Relaxed structures: Zr3PbC

Biaxial strain was applied to Zr3PbC in the (010) plane. Positive strain is tensile. Indices refer to the conventional cell of the ordered crystal (Cmcm). The atoms and the rest of the lattice relaxed, so that the only stress is the imposed one.

Zr3PbC (Cmcm), -1.6% biaxial strain in the (010) plane, relaxed in r2SCAN (VASP):
{"group": "Cmcm", "cell": {"a": 3.4, "b": 12.662, "c": 9.033}, "sites": [["C", "4a", 0, 0, 0], ["Pb", "4c", 0, 0.2572, 0.25], ["Zr", "4c", 0, 0.0414, 0.75], ["Zr", "8f", 0, 0.3838, 0.5457]]}

Zr3PbC (Cmcm), -1.6% biaxial strain in the (010) plane, relaxed in PBEsol (VASP):
{"group": "Cmcm", "cell": {"a": 3.359, "b": 12.522, "c": 8.984}, "sites": [["C", "4a", 0, 0, 0], ["Pb", "4c", 0, 0.257, 0.25], ["Zr", "4c", 0, 0.0399, 0.75], ["Zr", "8f", 0, 0.3829, 0.5444]]}

Zr3PbC (Cmcm), -0.8% biaxial strain in the (010) plane, relaxed in r2SCAN (VASP):
{"group": "Cmcm", "cell": {"a": 3.427, "b": 12.491, "c": 9.107}, "sites": [["C", "4a", 0, 0, 0], ["Pb", "4c", 0, 0.2562, 0.25], ["Zr", "4c", 0, 0.04, 0.75], ["Zr", "8f", 0, 0.3825, 0.5442]]}

Zr3PbC (Cmcm), -0.8% biaxial strain in the (010) plane, relaxed in PBEsol (VASP):
{"group": "Cmcm", "cell": {"a": 3.386, "b": 12.36, "c": 9.057}, "sites": [["C", "4a", 0, 0, 0], ["Pb", "4c", 0, 0.256, 0.25], ["Zr", "4c", 0, 0.0385, 0.75], ["Zr", "8f", 0, 0.3817, 0.5429]]}

Zr3PbC (Cmcm), +0.8% biaxial strain in the (010) plane, relaxed in r2SCAN (VASP):
{"group": "Cmcm", "cell": {"a": 3.482, "b": 12.185, "c": 9.254}, "sites": [["C", "4a", 0, 0, 0], ["Pb", "4c", 0, 0.2542, 0.25], ["Zr", "4c", 0, 0.038, 0.75], ["Zr", "8f", 0, 0.3803, 0.542]]}

Zr3PbC (Cmcm), +0.8% biaxial strain in the (010) plane, relaxed in PBEsol (VASP):
{"group": "Cmcm", "cell": {"a": 3.441, "b": 12.068, "c": 9.203}, "sites": [["C", "4a", 0, 0, 0], ["Pb", "4c", 0, 0.2541, 0.25], ["Zr", "4c", 0, 0.0368, 0.75], ["Zr", "8f", 0, 0.3797, 0.5411]]}

Zr3PbC (Cmcm), +1.6% biaxial strain in the (010) plane, relaxed in r2SCAN (VASP):
{"group": "Cmcm", "cell": {"a": 3.51, "b": 12.049, "c": 9.327}, "sites": [["C", "4a", 0, 0, 0], ["Pb", "4c", 0, 0.2533, 0.25], ["Zr", "4c", 0, 0.0374, 0.75], ["Zr", "8f", 0, 0.3793, 0.5412]]}

Zr3PbC (Cmcm), +1.6% biaxial strain in the (010) plane, relaxed in PBEsol (VASP):
{"group": "Cmcm", "cell": {"a": 3.468, "b": 11.938, "c": 9.276}, "sites": [["C", "4a", 0, 0, 0], ["Pb", "4c", 0, 0.2533, 0.25], ["Zr", "4c", 0, 0.0362, 0.75], ["Zr", "8f", 0, 0.3788, 0.5404]]}

Zr3PbC (Cmcm), +1.6% biaxial strain in the (010) plane, other dimensions held, relaxed in r2SCAN (VASP):
{"group": "Cmcm", "cell": {"a": 3.51, "b": 12.329, "c": 9.327}, "sites": [["C", "4a", 0, 0, 0], ["Pb", "4c", 0, 0.2546, 0.25], ["Zr", "4c", 0, 0.0378, 0.75], ["Zr", "8f", 0, 0.3816, 0.5421]]}

Zr3PbC (Cmcm), +1.6% biaxial strain in the (010) plane, other dimensions held, relaxed in PBEsol (VASP):
{"group": "Cmcm", "cell": {"a": 3.468, "b": 12.207, "c": 9.276}, "sites": [["C", "4a", 0, 0, 0], ["Pb", "4c", 0, 0.2544, 0.25], ["Zr", "4c", 0, 0.0367, 0.75], ["Zr", "8f", 0, 0.3809, 0.5412]]}
